Relaxed structures: TaMoS2Te2

In TaMoS2Te2, one S atom in 8 was replaced by As or Se. All runs used one cell of 24 atoms, in which the atoms and the lattice relaxed.

As substituting for S in TaMoS2Te2 (P-6m2), 1 in 8, relaxed in PBE+D3(BJ) (VASP):
{"group": "P3m1", "cell": {"a": 6.809, "c": 12.635}, "sites": [["As", "1a", 0, 0, 0.1243], ["Mo", "1a", 0, 0, 0.5], ["Mo", "3d", 0.0021, 0.5011, 0.4992], ["S", "1a", 0, 0, 0.8868], ["S", "3d", 0.5009, 0.0019, 0.1221], ["S", "3d", 0.5027, 0.0054, 0.8766], ["Ta", "1c", "2/3", "1/3", 0.999], ["Ta", "3d", 0.1755, 0.3509, 0.0001], ["Te", "1c", "2/3", "1/3", 0.3536], ["Te", "1c", "2/3", "1/3", 0.6449], ["Te", "3d", 0.1653, 0.3305, 0.352], ["Te", "3d", 0.1664, 0.3327, 0.6471]]}

Se substituting for S in TaMoS2Te2 (P-6m2), 1 in 8, relaxed in PBE+D3(BJ) (VASP):
{"group": "P3m1", "cell": {"a": 6.761, "c": 12.926}, "sites": [["Mo", "1a", 0, 0, 0.5004], ["Mo", "3d", 0.0005, 0.5003, 0.501], ["S", "1a", 0, 0, 0.8843], ["S", "3d", 0.501, 0.0019, 0.1182], ["S", "3d", 0.5018, 0.0035, 0.8776], ["Se", "1a", 0, 0, 0.1265], ["Ta", "1c", "2/3", "1/3", 0.9981], ["Ta", "3d", 0.1731, 0.3462, 0.9977], ["Te", "1c", "2/3", "1/3", 0.3557], ["Te", "1c", "2/3", "1/3", 0.6458], ["Te", "3d", 0.1664, 0.3327, 0.6463], ["Te", "3d", 0.1671, 0.3342, 0.3555]]}
